Relaxed structures: Pb4Sn3S6Se

A uniaxial stress strained Pb4Sn3S6Se along [010]. Positive strain is tensile. Indices refer to the conventional cell of the ordered crystal (Cm). The atoms and the rest of the lattice relaxed, so that the only stress is the imposed one.

Pb4Sn3S6Se (Cm), relaxed in SG4 (VASP):
{"group": "Cm", "cell": {"a": 13.712, "b": 4.131, "c": 12.397, "beta": 95.82}, "sites": [["Pb", "2a", 0.0871, 0.5, 0.2845], ["Pb", "2a", 0.2291, 0.5, 0.8584], ["Pb", "2a", 0.2981, 0, 0.1387], ["Pb", "2a", 0.3757, 0.5, 0.422], ["S", "2a", 0.0182, 0.5, 0.5029], ["S", "2a", 0.0874, 0, 0.7788], ["S", "2a", 0.1523, 0.5, 0.0682], ["S", "2a", 0.2302, 0, 0.356], ["S", "2a", 0.3784, 0, 0.924], ["S", "2a", 0.4452, 0.5, 0.2015], ["Se", "2a", 0.3031, 0.5, 0.6392], ["Sn", "2a", 0.0136, 0, 0.9968], ["Sn", "2a", 0.1548, 0, 0.5699], ["Sn", "2a", 0.4489, 0, 0.7148]]}

Pb4Sn3S6Se (Cm), -2% uniaxial strain along [010], relaxed in HSE06 (VASP) (doubtful: the cells may differ in a second way, such as a distortion that only some of them made, so their differences needn't come from the stated change):
{"group": "Cm", "cell": {"a": 14.336, "b": 4.104, "c": 12.605, "beta": 96.41}, "sites": [["Pb", "2a", 0.0848, 0.5, 0.2831], ["Pb", "2a", 0.2218, 0.5, 0.8571], ["Pb", "2a", 0.2925, 0, 0.1397], ["Pb", "2a", 0.3682, 0.5, 0.4248], ["S", "2a", 0.023, 0.5, 0.5007], ["S", "2a", 0.0963, 0, 0.7737], ["S", "2a", 0.1602, 0.5, 0.0697], ["S", "2a", 0.2382, 0, 0.3483], ["S", "2a", 0.3842, 0, 0.9229], ["S", "2a", 0.4532, 0.5, 0.2002], ["Se", "2a", 0.3092, 0.5, 0.6419], ["Sn", "2a", 0.0066, 0, 0.0013], ["Sn", "2a", 0.1439, 0, 0.5734], ["Sn", "2a", 0.4397, 0, 0.7189]]}

Pb4Sn3S6Se (Cm), -2% uniaxial strain along [010], relaxed in PBEsol (GPAW):
{"group": "Cm", "cell": {"a": 13.882, "b": 4.055, "c": 12.447, "beta": 95.4}, "sites": [["Pb", "2a", 0.087, 0.5, 0.2849], ["Pb", "2a", 0.2287, 0.5, 0.8587], ["Pb", "2a", 0.2979, 0, 0.1395], ["Pb", "2a", 0.3748, 0.5, 0.423], ["S", "2a", 0.0187, 0.5, 0.5017], ["S", "2a", 0.0881, 0, 0.7776], ["S", "2a", 0.153, 0.5, 0.0678], ["S", "2a", 0.2309, 0, 0.3541], ["S", "2a", 0.3788, 0, 0.9231], ["S", "2a", 0.4456, 0.5, 0.2012], ["Se", "2a", 0.3034, 0.5, 0.6391], ["Sn", "2a", 0.0132, 0, 0.9983], ["Sn", "2a", 0.1538, 0, 0.5708], ["Sn", "2a", 0.4482, 0, 0.7159]]}

Pb4Sn3S6Se (Cm), -2% uniaxial strain along [010], relaxed in r2SCAN (VASP):
{"group": "Cm", "cell": {"a": 14.187, "b": 4.113, "c": 12.707, "beta": 96.34}, "sites": [["Pb", "2a", 0.088, 0.5, 0.2877], ["Pb", "2a", 0.2246, 0.5, 0.8602], ["Pb", "2a", 0.2958, 0, 0.1411], ["Pb", "2a", 0.3723, 0.5, 0.4285], ["S", "2a", 0.021, 0.5, 0.4967], ["S", "2a", 0.0933, 0, 0.7709], ["S", "2a", 0.1556, 0.5, 0.0663], ["S", "2a", 0.236, 0, 0.3448], ["S", "2a", 0.3807, 0, 0.9186], ["S", "2a", 0.4499, 0.5, 0.1972], ["Se", "2a", 0.3059, 0.5, 0.6395], ["Sn", "2a", 0.0108, 0, 0.0049], ["Sn", "2a", 0.147, 0, 0.5766], ["Sn", "2a", 0.4411, 0, 0.7226]]}

Pb4Sn3S6Se (Cm), -2% uniaxial strain along [010], relaxed in SG4 (VASP):
{"group": "Cm", "cell": {"a": 13.858, "b": 4.048, "c": 12.418, "beta": 95.31}, "sites": [["Pb", "2a", 0.087, 0.5, 0.2847], ["Pb", "2a", 0.2292, 0.5, 0.8584], ["Pb", "2a", 0.2981, 0, 0.1388], ["Pb", "2a", 0.3755, 0.5, 0.4221], ["S", "2a", 0.0184, 0.5, 0.5031], ["S", "2a", 0.0873, 0, 0.7783], ["S", "2a", 0.1521, 0.5, 0.0682], ["S", "2a", 0.2303, 0, 0.3557], ["S", "2a", 0.3785, 0, 0.9238], ["S", "2a", 0.4451, 0.5, 0.2013], ["Se", "2a", 0.3031, 0.5, 0.6392], ["Sn", "2a", 0.0136, 0, 0.997], ["Sn", "2a", 0.1548, 0, 0.5701], ["Sn", "2a", 0.449, 0, 0.715]]}

Pb4Sn3S6Se (Cm), -1% uniaxial strain along [010], relaxed in HSE06 (VASP) (doubtful: the cells may differ in a second way, such as a distortion that only some of them made, so their differences needn't come from the stated change):
{"group": "Cm", "cell": {"a": 14.228, "b": 4.145, "c": 12.603, "beta": 96.68}, "sites": [["Pb", "2a", 0.0857, 0.5, 0.2843], ["Pb", "2a", 0.2225, 0.5, 0.8578], ["Pb", "2a", 0.2931, 0, 0.1402], ["Pb", "2a", 0.3694, 0.5, 0.4257], ["S", "2a", 0.0224, 0.5, 0.4995], ["S", "2a", 0.0957, 0, 0.7732], ["S", "2a", 0.1593, 0.5, 0.0688], ["S", "2a", 0.2377, 0, 0.3476], ["S", "2a", 0.3834, 0, 0.9218], ["S", "2a", 0.4524, 0.5, 0.1996], ["Se", "2a", 0.3083, 0.5, 0.6412], ["Sn", "2a", 0.0075, 0, 0.0022], ["Sn", "2a", 0.1446, 0, 0.5742], ["Sn", "2a", 0.44, 0, 0.7197]]}

Pb4Sn3S6Se (Cm), -1% uniaxial strain along [010], relaxed in PBEsol (GPAW):
{"group": "Cm", "cell": {"a": 13.812, "b": 4.096, "c": 12.435, "beta": 95.65}, "sites": [["Pb", "2a", 0.0871, 0.5, 0.285], ["Pb", "2a", 0.2287, 0.5, 0.8588], ["Pb", "2a", 0.2979, 0, 0.1395], ["Pb", "2a", 0.3749, 0.5, 0.423], ["S", "2a", 0.0186, 0.5, 0.5016], ["S", "2a", 0.0882, 0, 0.7776], ["S", "2a", 0.1531, 0.5, 0.0678], ["S", "2a", 0.2309, 0, 0.354], ["S", "2a", 0.3788, 0, 0.923], ["S", "2a", 0.4456, 0.5, 0.2012], ["Se", "2a", 0.3033, 0.5, 0.639], ["Sn", "2a", 0.0132, 0, 0.9984], ["Sn", "2a", 0.1538, 0, 0.5709], ["Sn", "2a", 0.4481, 0, 0.7159]]}

Pb4Sn3S6Se (Cm), -1% uniaxial strain along [010], relaxed in r2SCAN (VASP):
{"group": "Cm", "cell": {"a": 14.123, "b": 4.155, "c": 12.689, "beta": 96.58}, "sites": [["Pb", "2a", 0.088, 0.5, 0.2876], ["Pb", "2a", 0.2245, 0.5, 0.8602], ["Pb", "2a", 0.2956, 0, 0.1411], ["Pb", "2a", 0.3724, 0.5, 0.4283], ["S", "2a", 0.0209, 0.5, 0.4967], ["S", "2a", 0.0935, 0, 0.771], ["S", "2a", 0.1557, 0.5, 0.0664], ["S", "2a", 0.2361, 0, 0.3449], ["S", "2a", 0.3808, 0, 0.9187], ["S", "2a", 0.4499, 0.5, 0.1973], ["Se", "2a", 0.3059, 0.5, 0.6395], ["Sn", "2a", 0.0106, 0, 0.0049], ["Sn", "2a", 0.1471, 0, 0.5766], ["Sn", "2a", 0.441, 0, 0.7224]]}

Pb4Sn3S6Se (Cm), -1% uniaxial strain along [010], relaxed in SG4 (VASP):
{"group": "Cm", "cell": {"a": 13.784, "b": 4.089, "c": 12.405, "beta": 95.57}, "sites": [["Pb", "2a", 0.087, 0.5, 0.2848], ["Pb", "2a", 0.2291, 0.5, 0.8585], ["Pb", "2a", 0.298, 0, 0.1388], ["Pb", "2a", 0.3755, 0.5, 0.422], ["S", "2a", 0.0183, 0.5, 0.503], ["S", "2a", 0.0875, 0, 0.7783], ["S", "2a", 0.1522, 0.5, 0.0682], ["S", "2a", 0.2303, 0, 0.3555], ["S", "2a", 0.3786, 0, 0.9237], ["S", "2a", 0.4452, 0.5, 0.2012], ["Se", "2a", 0.3032, 0.5, 0.6391], ["Sn", "2a", 0.0135, 0, 0.9971], ["Sn", "2a", 0.1546, 0, 0.5703], ["Sn", "2a", 0.4489, 0, 0.7151]]}

Pb4Sn3S6Se (Cm), +1% uniaxial strain along [010], relaxed in PBEsol (GPAW):
{"group": "Cm", "cell": {"a": 13.674, "b": 4.179, "c": 12.409, "beta": 96.12}, "sites": [["Pb", "2a", 0.0872, 0.5, 0.2851], ["Pb", "2a", 0.2286, 0.5, 0.859], ["Pb", "2a", 0.2978, 0, 0.1395], ["Pb", "2a", 0.375, 0.5, 0.4229], ["S", "2a", 0.0183, 0.5, 0.5014], ["S", "2a", 0.0884, 0, 0.7776], ["S", "2a", 0.1532, 0.5, 0.0678], ["S", "2a", 0.2309, 0, 0.3539], ["S", "2a", 0.3787, 0, 0.9229], ["S", "2a", 0.4457, 0.5, 0.2011], ["Se", "2a", 0.3033, 0.5, 0.639], ["Sn", "2a", 0.0131, 0, 0.9985], ["Sn", "2a", 0.1538, 0, 0.5711], ["Sn", "2a", 0.448, 0, 0.7158]]}

Pb4Sn3S6Se (Cm), +1% uniaxial strain along [010], relaxed in r2SCAN (VASP):
{"group": "Cm", "cell": {"a": 13.985, "b": 4.239, "c": 12.661, "beta": 96.96}, "sites": [["Pb", "2a", 0.0883, 0.5, 0.288], ["Pb", "2a", 0.2247, 0.5, 0.8603], ["Pb", "2a", 0.2955, 0, 0.1412], ["Pb", "2a", 0.3729, 0.5, 0.4282], ["S", "2a", 0.0206, 0.5, 0.4964], ["S", "2a", 0.0935, 0, 0.7711], ["S", "2a", 0.1557, 0.5, 0.0663], ["S", "2a", 0.2359, 0, 0.3448], ["S", "2a", 0.3806, 0, 0.9184], ["S", "2a", 0.4497, 0.5, 0.1973], ["Se", "2a", 0.3057, 0.5, 0.6393], ["Sn", "2a", 0.0106, 0, 0.0051], ["Sn", "2a", 0.1474, 0, 0.5769], ["Sn", "2a", 0.4411, 0, 0.7223]]}

Pb4Sn3S6Se (Cm), +1% uniaxial strain along [010], relaxed in SG4 (VASP):
{"group": "Cm", "cell": {"a": 13.642, "b": 4.172, "c": 12.382, "beta": 96.07}, "sites": [["Pb", "2a", 0.0871, 0.5, 0.2845], ["Pb", "2a", 0.229, 0.5, 0.8585], ["Pb", "2a", 0.298, 0, 0.1387], ["Pb", "2a", 0.3757, 0.5, 0.422], ["S", "2a", 0.0181, 0.5, 0.5028], ["S", "2a", 0.0875, 0, 0.7788], ["S", "2a", 0.1524, 0.5, 0.0683], ["S", "2a", 0.2302, 0, 0.3559], ["S", "2a", 0.3784, 0, 0.9239], ["S", "2a", 0.4452, 0.5, 0.2014], ["Se", "2a", 0.3031, 0.5, 0.6392], ["Sn", "2a", 0.0135, 0, 0.9968], ["Sn", "2a", 0.1548, 0, 0.57], ["Sn", "2a", 0.4489, 0, 0.7148]]}

Pb4Sn3S6Se (Cm), +2% uniaxial strain along [010], relaxed in PBEsol (GPAW):
{"group": "Cm", "cell": {"a": 13.607, "b": 4.221, "c": 12.395, "beta": 96.35}, "sites": [["Pb", "2a", 0.0872, 0.5, 0.2852], ["Pb", "2a", 0.2286, 0.5, 0.8591], ["Pb", "2a", 0.2977, 0, 0.1395], ["Pb", "2a", 0.3751, 0.5, 0.4229], ["S", "2a", 0.0182, 0.5, 0.5013], ["S", "2a", 0.0885, 0, 0.7776], ["S", "2a", 0.1533, 0.5, 0.0678], ["S", "2a", 0.2309, 0, 0.3538], ["S", "2a", 0.3787, 0, 0.9228], ["S", "2a", 0.4457, 0.5, 0.201], ["Se", "2a", 0.3033, 0.5, 0.6389], ["Sn", "2a", 0.013, 0, 0.9985], ["Sn", "2a", 0.1537, 0, 0.5713], ["Sn", "2a", 0.448, 0, 0.7158]]}

Pb4Sn3S6Se (Cm), +2% uniaxial strain along [010], relaxed in r2SCAN (VASP):
{"group": "Cm", "cell": {"a": 13.916, "b": 4.281, "c": 12.647, "beta": 97.13}, "sites": [["Pb", "2a", 0.0885, 0.5, 0.2882], ["Pb", "2a", 0.2249, 0.5, 0.8604], ["Pb", "2a", 0.2955, 0, 0.1413], ["Pb", "2a", 0.3732, 0.5, 0.4282], ["S", "2a", 0.0203, 0.5, 0.4962], ["S", "2a", 0.0935, 0, 0.771], ["S", "2a", 0.1555, 0.5, 0.0661], ["S", "2a", 0.2357, 0, 0.3447], ["S", "2a", 0.3804, 0, 0.9181], ["S", "2a", 0.4495, 0.5, 0.1972], ["Se", "2a", 0.3056, 0.5, 0.6392], ["Sn", "2a", 0.0107, 0, 0.0054], ["Sn", "2a", 0.1475, 0, 0.5773], ["Sn", "2a", 0.4412, 0, 0.7223]]}

Pb4Sn3S6Se (Cm), +2% uniaxial strain along [010], relaxed in SG4 (VASP):
{"group": "Cm", "cell": {"a": 13.574, "b": 4.213, "c": 12.367, "beta": 96.32}, "sites": [["Pb", "2a", 0.0871, 0.5, 0.2849], ["Pb", "2a", 0.2288, 0.5, 0.8588], ["Pb", "2a", 0.2977, 0, 0.1389], ["Pb", "2a", 0.3757, 0.5, 0.4222], ["S", "2a", 0.0182, 0.5, 0.5026], ["S", "2a", 0.088, 0, 0.7781], ["S", "2a", 0.1525, 0.5, 0.0682], ["S", "2a", 0.2305, 0, 0.3551], ["S", "2a", 0.3786, 0, 0.9234], ["S", "2a", 0.4454, 0.5, 0.201], ["Se", "2a", 0.3032, 0.5, 0.6391], ["Sn", "2a", 0.0132, 0, 0.9974], ["Sn", "2a", 0.1544, 0, 0.5707], ["Sn", "2a", 0.4486, 0, 0.7152]]}

Pb4Sn3S6Se (Cm), +2% uniaxial strain along [010], other dimensions held, relaxed in HSE06 (VASP) (doubtful: a control may not isolate what it is meant to, or may not be quite as described):
{"group": "Cm", "cell": {"a": 14.099, "b": 4.271, "c": 12.613, "beta": 96.83}, "sites": [["Pb", "2a", 0.0863, 0.5, 0.2852], ["Pb", "2a", 0.2222, 0.5, 0.8581], ["Pb", "2a", 0.2929, 0, 0.1405], ["Pb", "2a", 0.37, 0.5, 0.4261], ["S", "2a", 0.0223, 0.5, 0.4979], ["S", "2a", 0.0959, 0, 0.773], ["S", "2a", 0.1596, 0.5, 0.068], ["S", "2a", 0.2376, 0, 0.3468], ["S", "2a", 0.3832, 0, 0.9209], ["S", "2a", 0.4524, 0.5, 0.1992], ["Se", "2a", 0.3082, 0.5, 0.6408], ["Sn", "2a", 0.0075, 0, 0.0034], ["Sn", "2a", 0.1445, 0, 0.5751], ["Sn", "2a", 0.4392, 0, 0.7205]]}

Pb4Sn3S6Se (Cm), +2% uniaxial strain along [010], other dimensions held, relaxed in PBEsol (GPAW):
{"group": "Cm", "cell": {"a": 13.742, "b": 4.221, "c": 12.423, "beta": 95.89}, "sites": [["Pb", "2a", 0.0874, 0.5, 0.2853], ["Pb", "2a", 0.2278, 0.5, 0.859], ["Pb", "2a", 0.2974, 0, 0.1398], ["Pb", "2a", 0.3746, 0.5, 0.4233], ["S", "2a", 0.0188, 0.5, 0.5007], ["S", "2a", 0.0891, 0, 0.7771], ["S", "2a", 0.154, 0.5, 0.0677], ["S", "2a", 0.2316, 0, 0.3529], ["S", "2a", 0.3792, 0, 0.9224], ["S", "2a", 0.4462, 0.5, 0.201], ["Se", "2a", 0.3037, 0.5, 0.6389], ["Sn", "2a", 0.0124, 0, 0.9993], ["Sn", "2a", 0.1528, 0, 0.5719], ["Sn", "2a", 0.447, 0, 0.7163]]}

Pb4Sn3S6Se (Cm), +2% uniaxial strain along [010], other dimensions held, relaxed in r2SCAN (VASP) (doubtful: a control may not isolate what it is meant to, or may not be quite as described):
{"group": "Cm", "cell": {"a": 14.089, "b": 4.281, "c": 12.657, "beta": 96.89}, "sites": [["Pb", "2a", 0.0869, 0.5, 0.2863], ["Pb", "2a", 0.2224, 0.5, 0.8589], ["Pb", "2a", 0.2935, 0, 0.1404], ["Pb", "2a", 0.3707, 0.5, 0.4268], ["S", "2a", 0.0222, 0.5, 0.4974], ["S", "2a", 0.0956, 0, 0.7721], ["S", "2a", 0.1586, 0.5, 0.0675], ["S", "2a", 0.2375, 0, 0.3458], ["S", "2a", 0.3828, 0, 0.9202], ["S", "2a", 0.4519, 0.5, 0.1984], ["Se", "2a", 0.3079, 0.5, 0.6405], ["Sn", "2a", 0.0082, 0, 0.0041], ["Sn", "2a", 0.1448, 0, 0.5758], ["Sn", "2a", 0.439, 0, 0.7215]]}

Pb4Sn3S6Se (Cm), +2% uniaxial strain along [010], other dimensions held, relaxed in SG4 (VASP):
{"group": "Cm", "cell": {"a": 13.713, "b": 4.213, "c": 12.396, "beta": 95.83}, "sites": [["Pb", "2a", 0.0873, 0.5, 0.2848], ["Pb", "2a", 0.2283, 0.5, 0.8586], ["Pb", "2a", 0.2977, 0, 0.1389], ["Pb", "2a", 0.3754, 0.5, 0.4224], ["S", "2a", 0.0186, 0.5, 0.5024], ["S", "2a", 0.0881, 0, 0.7781], ["S", "2a", 0.153, 0.5, 0.0681], ["S", "2a", 0.2308, 0, 0.3549], ["S", "2a", 0.3788, 0, 0.9235], ["S", "2a", 0.4456, 0.5, 0.2013], ["Se", "2a", 0.3034, 0.5, 0.6392], ["Sn", "2a", 0.0128, 0, 0.9976], ["Sn", "2a", 0.1541, 0, 0.5706], ["Sn", "2a", 0.4482, 0, 0.7152]]}
